Relaxed structures: AuCu5Sn3Bi3

One point defect at a time was put into AuCu5Sn3Bi3: Cu vacancy (site 4 of 5); Sn vacancy (site 2 of 3); Au-on-Sn antisite (site 2 of 3). The perfect cell has 36 atoms. Its lattice was held, and the atoms relaxed.

A neutral Cu vacancy (site 4 of 5) in AuCu5Sn3Bi3 (P3m1), 36-atom cell, relaxed in r2SCAN:
{"group": "P31m", "cell": {"a": 7.446, "c": 15.551}, "sites": [["Au", "1a", 0, 0, 0.4873], ["Au", "2b", "1/3", "2/3", 0.4915], ["Bi", "3c", 0, 0.3328, 0.0848], ["Bi", "3c", 0, 0.335, 0.7582], ["Bi", "3c", 0, 0.6689, 0.5895], ["Cu", "1a", 0, 0, 0.172], ["Cu", "1a", 0, 0, 0.6756], ["Cu", "1a", 0, 0, 0.842], ["Cu", "1a", 0, 0, 0.9999], ["Cu", "2b", "1/3", "2/3", 0.1668], ["Cu", "2b", "1/3", "2/3", 0.3239], ["Cu", "2b", "1/3", "2/3", 0.6733], ["Cu", "2b", "1/3", "2/3", 0.8415], ["Cu", "2b", "1/3", "2/3", 0], ["Sn", "3c", 0, 0.3249, 0.4002], ["Sn", "3c", 0, 0.6656, 0.9213], ["Sn", "3c", 0, 0.6727, 0.2477]]}

A neutral Cu vacancy (site 4 of 5) in AuCu5Sn3Bi3 (P3m1), 36-atom cell, relaxed in PBEsol:
{"group": "P31m", "cell": {"a": 7.411, "c": 15.381}, "sites": [["Au", "1a", 0, 0, 0.4879], ["Au", "2b", "1/3", "2/3", 0.4923], ["Bi", "3c", 0, 0.3326, 0.0846], ["Bi", "3c", 0, 0.3347, 0.7581], ["Bi", "3c", 0, 0.669, 0.5896], ["Cu", "1a", 0, 0, 0.0004], ["Cu", "1a", 0, 0, 0.1721], ["Cu", "1a", 0, 0, 0.6752], ["Cu", "1a", 0, 0, 0.8416], ["Cu", "2b", "1/3", "2/3", 0.0001], ["Cu", "2b", "1/3", "2/3", 0.1665], ["Cu", "2b", "1/3", "2/3", 0.3242], ["Cu", "2b", "1/3", "2/3", 0.6731], ["Cu", "2b", "1/3", "2/3", 0.8409], ["Sn", "3c", 0, 0.325, 0.4004], ["Sn", "3c", 0, 0.6659, 0.9212], ["Sn", "3c", 0, 0.6728, 0.2475]]}

A neutral Sn vacancy (site 2 of 3) in AuCu5Sn3Bi3 (P3m1), 36-atom cell, relaxed in r2SCAN:
{"group": "P31m", "cell": {"a": 7.446, "c": 15.551}, "sites": [["Au", "3c", 0, 0.6648, 0.4906], ["Bi", "1a", 0, 0, 0.0825], ["Bi", "1a", 0, 0, 0.7574], ["Bi", "2b", "1/3", "2/3", 0.086], ["Bi", "2b", "1/3", "2/3", 0.7576], ["Bi", "3c", 0, 0.3243, 0.5882], ["Cu", "3c", 0, 0.6598, 0.3242], ["Cu", "3c", 0, 0.6628, 0.6731], ["Cu", "3c", 0, 0.6648, 0.1678], ["Cu", "3c", 0, 0.6654, 0.8412], ["Cu", "3c", 0, 0.6656, 0.9997], ["Sn", "2b", "1/3", "2/3", 0.4023], ["Sn", "3c", 0, 0.3242, 0.2501], ["Sn", "3c", 0, 0.3333, 0.9205]]}

A neutral Sn vacancy (site 2 of 3) in AuCu5Sn3Bi3 (P3m1), 36-atom cell, relaxed in PBEsol:
{"group": "P31m", "cell": {"a": 7.411, "c": 15.381}, "sites": [["Au", "3c", 0, 0.6653, 0.4915], ["Bi", "1a", 0, 0, 0.0827], ["Bi", "1a", 0, 0, 0.7573], ["Bi", "2b", "1/3", "2/3", 0.0855], ["Bi", "2b", "1/3", "2/3", 0.7575], ["Bi", "3c", 0, 0.3257, 0.5885], ["Cu", "3c", 0, 0.6607, 0.3246], ["Cu", "3c", 0, 0.6631, 0.6729], ["Cu", "3c", 0, 0.6647, 0.1674], ["Cu", "3c", 0, 0.6657, 0.8406], ["Cu", "3c", 0, 0.6658, 0.9999], ["Sn", "2b", "1/3", "2/3", 0.4028], ["Sn", "3c", 0, 0.325, 0.2498], ["Sn", "3c", 0, 0.3333, 0.9204]]}

A neutral Au-on-Sn antisite (site 2 of 3) in AuCu5Sn3Bi3 (P3m1), 36-atom cell, relaxed in r2SCAN:
{"group": "P31m", "cell": {"a": 7.446, "c": 15.551}, "sites": [["Au", "1a", 0, 0, 0.3869], ["Au", "3c", 0, 0.6738, 0.4912], ["Bi", "1a", 0, 0, 0.0822], ["Bi", "1a", 0, 0, 0.7571], ["Bi", "2b", "1/3", "2/3", 0.0842], ["Bi", "2b", "1/3", "2/3", 0.7579], ["Bi", "3c", 0, 0.3325, 0.5894], ["Cu", "3c", 0, 0.6619, 0.3244], ["Cu", "3c", 0, 0.6662, 0], ["Cu", "3c", 0, 0.6665, 0.8413], ["Cu", "3c", 0, 0.6667, 0.6739], ["Cu", "3c", 0, 0.6668, 0.1674], ["Sn", "2b", "1/3", "2/3", 0.4035], ["Sn", "3c", 0, 0.3261, 0.2518], ["Sn", "3c", 0, 0.3341, 0.9214]]}

A neutral Au-on-Sn antisite (site 2 of 3) in AuCu5Sn3Bi3 (P3m1), 36-atom cell, relaxed in PBEsol:
{"group": "P31m", "cell": {"a": 7.411, "c": 15.381}, "sites": [["Au", "1a", 0, 0, 0.3882], ["Au", "3c", 0, 0.6762, 0.4919], ["Bi", "1a", 0, 0, 0.0824], ["Bi", "1a", 0, 0, 0.757], ["Bi", "2b", "1/3", "2/3", 0.0841], ["Bi", "2b", "1/3", "2/3", 0.7578], ["Bi", "3c", 0, 0.3348, 0.5894], ["Cu", "3c", 0, 0.6617, 0.3246], ["Cu", "3c", 0, 0.6662, 0], ["Cu", "3c", 0, 0.6664, 0.1669], ["Cu", "3c", 0, 0.6667, 0.8407], ["Cu", "3c", 0, 0.6675, 0.6735], ["Sn", "2b", "1/3", "2/3", 0.4046], ["Sn", "3c", 0, 0.3256, 0.2516], ["Sn", "3c", 0, 0.334, 0.921]]}
